Monoclinic CuPt2FeO4 from first principles

The starting structure is that of PtCoO2 (R-3m), with Co replaced by equal parts of Cu and Fe in one ordered arrangement.

How was it computed?
Structure relaxed by PBE in the program VASP. Relaxed separately: the machine-learned potential PET-OMat-S.

Computing times, on virtual CPUs of a shared server
Method | k-points | One run
PBE (VASP) | 12×7×12 | 5.5 min on 16 CPUs
PET-OMat-S | n/a | under 1 s on 1 CPU
One run is the wall time to compute the 8-atom cell from scratch, at fixed geometry with those k-points, plus any analysis of its bands, orbitals and charges, which differs between methods.

The density of states is a broadened average over interpolated bands, and can be 20% or more from the value at the Fermi level itself. PBE often misses the gap of magnetic compounds like this one. The spins were started parallel, and another order may lie lower.

Where are the atoms?
The crystal is monoclinic (C2/m). Its primitive cell in fractional coordinates:
a, b, c = 2.815, 5.241, 6.297 Å; α, β, γ = 99.24°, 102.92°, 90°
O 0.0883 0.1726 0.1765
O 0.9117 0.8274 0.8235
O 0.582 0.7127 0.1641
O 0.418 0.2873 0.8359
Fe 0.5 0 0
Cu 0 0.5 0
Pt 0.7473 0.7648 0.4946
Pt 0.2527 0.2352 0.5054

What is known of its stability?
At 0 K, PET-OMat-S finds no imaginary vibration in a supercell of 32 atoms.

What does the calculation predict?
Formation energy (eV/atom): PBE gives −0.697
Spin moment per atom (μB): PBE gives 0.14
Volume per atom (Å³): PBE gives 11.16, PET-OMat-S gives 11.63
Bulk modulus (GPa): PET-OMat-S gives 152
Density of states at E_F (states/eV per atom): PBE gives 0.64

It has no band gap in PBE, and the states at the Fermi level are mainly Fe d, Pt d and Cu d.